Relaxed structures: VRu

The amount of Ge in VRu was varied, by putting it in place of one V atom in cells of 32, 16 and 8 atoms. In each cell the atoms and the lattice relaxed.

VRu (Pm-3m), relaxed in optB88-vdW (SIESTA):
{"group": "Pm-3m", "cell": {"a": 3.011}, "sites": [["Ru", "1b", 0.5, 0.5, 0.5], ["V", "1a", 0, 0, 0]]}

Ge substituting for V in VRu (Pm-3m), 6.25% Ge, spin-polarized, relaxed in r2SCAN (our DFT code) (doubtful):
{"group": "Fm-3m", "cell": {"a": 11.979}, "sites": [["Ge", "4a", 0, 0, 0], ["Ru", "32f", 0.1236, 0.1236, 0.1236], ["Ru", "32f", 0.1242, 0.1242, 0.3758], ["V", "4b", 0, 0, 0.5], ["V", "8c", 0.25, 0.25, 0.25], ["V", "24d", 0, 0.25, 0.25], ["V", "24e", 0, 0, 0.2518]]}

Ge substituting for V in VRu (Pm-3m), 6.25% Ge, spin-polarized, relaxed in PBEsol (our DFT code):
{"group": "Fm-3m", "cell": {"a": 11.887}, "sites": [["Ge", "4a", 0, 0, 0], ["Ru", "32f", 0.1228, 0.1228, 0.1228], ["Ru", "32f", 0.126, 0.126, 0.374], ["V", "4b", 0, 0, 0.5], ["V", "8c", 0.25, 0.25, 0.25], ["V", "24d", 0, 0.25, 0.25], ["V", "24e", 0, 0, 0.2557]]}

Ge substituting for V in VRu (Pm-3m), 12.5% Ge, relaxed in r2SCAN (our DFT code):
{"group": "Pm-3m", "cell": {"a": 5.971}, "sites": [["Ge", "1a", 0, 0, 0], ["Ru", "8g", 0.2479, 0.2479, 0.2479], ["V", "1b", 0.5, 0.5, 0.5], ["V", "3c", 0, 0.5, 0.5], ["V", "3d", 0, 0, 0.5]]}

Ge substituting for V in VRu (Pm-3m), 12.5% Ge, relaxed in PBEsol (our DFT code):
{"group": "Pm-3m", "cell": {"a": 5.942}, "sites": [["Ge", "1a", 0, 0, 0], ["Ru", "8g", 0.2479, 0.2479, 0.2479], ["V", "1b", 0.5, 0.5, 0.5], ["V", "3c", 0, 0.5, 0.5], ["V", "3d", 0, 0, 0.5]]}

Ge substituting for V in VRu (Pm-3m), 25% Ge, spin-polarized, relaxed in r2SCAN (our DFT code) (doubtful: the cells may be in different spin or electronic states, so their differences needn't come from the stated change):
{"group": "Im-3m", "cell": {"a": 5.989}, "sites": [["Ge", "2a", 0, 0, 0], ["Ru", "8c", 0.25, 0.25, 0.25], ["V", "6b", 0, 0, 0.5]]}

Ge substituting for V in VRu (Pm-3m), 25% Ge, spin-polarized, relaxed in PBEsol (our DFT code):
{"group": "Im-3m", "cell": {"a": 5.948}, "sites": [["Ge", "2a", 0, 0, 0], ["Ru", "8c", 0.25, 0.25, 0.25], ["V", "6b", 0, 0, 0.5]]}

Ge substituting for V in VRu (Pm-3m), 25% Ge, spin-polarized, relaxed in LDA (Quantum ESPRESSO) (doubtful):
{"group": "Im-3m", "cell": {"a": 5.899}, "sites": [["Ge", "2a", 0, 0, 0], ["Ru", "8c", 0.25, 0.25, 0.25], ["V", "6b", 0, 0, 0.5]]}

Ge substituting for V in VRu (Pm-3m), 25% Ge, spin-polarized, relaxed in r2SCAN+rVV10 (VASP) (doubtful: the cells may be in different spin or electronic states, so their differences needn't come from the stated change):
{"group": "Im-3m", "cell": {"a": 5.982}, "sites": [["Ge", "2a", 0, 0, 0], ["Ru", "8c", 0.25, 0.25, 0.25], ["V", "6b", 0, 0, 0.5]]}

Ge substituting for V in VRu (Pm-3m), 25% Ge, spin-polarized, relaxed in HSE06 (our DFT code) (doubtful: the cells may be in different spin or electronic states, so their differences needn't come from the stated change):
{"group": "Im-3m", "cell": {"a": 5.988}, "sites": [["Ge", "2a", 0, 0, 0], ["Ru", "8c", 0.25, 0.25, 0.25], ["V", "6b", 0, 0, 0.5]]}

Ge substituting for V in VRu (Pm-3m), 25% Ge, spin-polarized, relaxed in optB88-vdW (SIESTA) (doubtful: the cells may be in different spin or electronic states, so their differences needn't come from the stated change):
{"group": "Im-3m", "cell": {"a": 6.042}, "sites": [["Ge", "2a", 0, 0, 0], ["Ru", "8c", 0.25, 0.25, 0.25], ["V", "6b", 0, 0, 0.5]]}
